Relaxed structures: B4PBiSb2

In B4PBiSb2, every B atom was replaced by Al, Ga or In. Each began in the structure of B4PBiSb2, and the atoms and the lattice relaxed within its symmetry.

Al4PBiSb2 (R3m), relaxed in PBEsol:
{"group": "R3m", "cell": {"a": 4.261, "c": 41.925}, "sites": [["Al", "3a", 0, 0, 0.0564], ["Al", "3a", 0, 0, 0.3183], ["Al", "3a", 0, 0, 0.5657], ["Al", "3a", 0, 0, 0.809], ["Bi", "3a", 0, 0, 0.5006], ["P", "3a", 0, 0, 0.9997], ["Sb", "3a", 0, 0, 0.2547], ["Sb", "3a", 0, 0, 0.7457]]}

Ga4PBiSb2 (R3m), relaxed in PBEsol:
{"group": "R3m", "cell": {"a": 4.243, "c": 41.704}, "sites": [["Bi", "3a", 0, 0, 0.5005], ["Ga", "3a", 0, 0, 0.0566], ["Ga", "3a", 0, 0, 0.3183], ["Ga", "3a", 0, 0, 0.5659], ["Ga", "3a", 0, 0, 0.8086], ["P", "3a", 0, 0, 0], ["Sb", "3a", 0, 0, 0.2545], ["Sb", "3a", 0, 0, 0.7456]]}

In4PBiSb2 (R3m), relaxed in PBEsol:
{"group": "R3m", "cell": {"a": 4.528, "c": 44.577}, "sites": [["Bi", "3a", 0, 0, 0.4992], ["In", "3a", 0, 0, 0.1912], ["In", "3a", 0, 0, 0.4343], ["In", "3a", 0, 0, 0.6819], ["In", "3a", 0, 0, 0.9432], ["P", "3a", 0, 0, 0.0005], ["Sb", "3a", 0, 0, 0.2541], ["Sb", "3a", 0, 0, 0.7456]]}
